Ti3Al5 (Fmm2)

The starting structure is that of Al (Fm-3m), with 3/8 of the Al replaced by Ti in one ordered arrangement.

How was it computed?
Structure relaxed by r2SCAN in our DFT code. Relaxed separately: the hybrid HSE06 (our DFT code) and PBEsol (our DFT code).

Computing times, on virtual CPUs of a shared AMD EPYC server
Method | k-points | One run
r2SCAN (our DFT code) | 8×8×8 | 79 s on 1 CPU
PBEsol (our DFT code) | 8×8×8 | 46 s on 1 CPU
SCAN (VASP) | 8×8×8 | not given
OFR2 (VASP) | 8×8×8 | not given
HSE06 (our DFT code) | 7×7×7 | 74 s on 4 CPUs
HSEsol (our DFT code) | 7×7×7 | 68 s on 4 CPUs
One run is the wall time to compute the 8-atom cell from scratch, at fixed geometry with those k-points, plus any analysis of its bands, orbitals and charges, which differs between methods.

HSE06 tends to make a metal's bands too wide and its moments too large, so a GGA is often nearer to measurement. The density of states is a broadened average over interpolated bands, and can be 20% or more from the value at the Fermi level itself.

Where are the atoms?
The crystal is orthorhombic (Fmm2). Its primitive cell in POSCAR format:
Ti3Al5
1.0
0 3.8752 5.6651
2.9653 0 5.6651
2.9653 3.8752 0
Al Ti
5 3
Direct
0.0036 0.0036 0.9964
0.7477 0.7477 0.2523
0.4976 0.4976 0.5024
0.8744 0.8744 0.6256
0.3744 0.3744 0.1256
0.244 0.244 0.756
0.6292 0.6292 0.8708
0.1292 0.1292 0.3708

What does the calculation predict?
Formation energy (eV/atom): r2SCAN gives −0.231, HSE06 gives −0.222, PBEsol gives −0.219
Volume per atom (Å³): r2SCAN gives 16.27, HSE06 gives 16.35, PBEsol gives 16.10
Bulk modulus (GPa): PBEsol gives 105
Density of states at E_F (states/eV per atom): r2SCAN gives 0.87, HSE06 gives 0.62, PBEsol gives 0.93
Shear modulus (GPa): PBEsol gives 36
Debye temperature from elasticity (K): PBEsol gives 422

It has no band gap in r2SCAN, and the states at the Fermi level are mainly Ti d and Al p. It has none in HSE06 or HSEsol either. The force field EAM disagrees on the bulk modulus, giving 49 GPa.

What is known of its stability?
At 0 K, the machine-learned potential MACE-MPA-0 finds no imaginary vibration in a supercell of 64 atoms.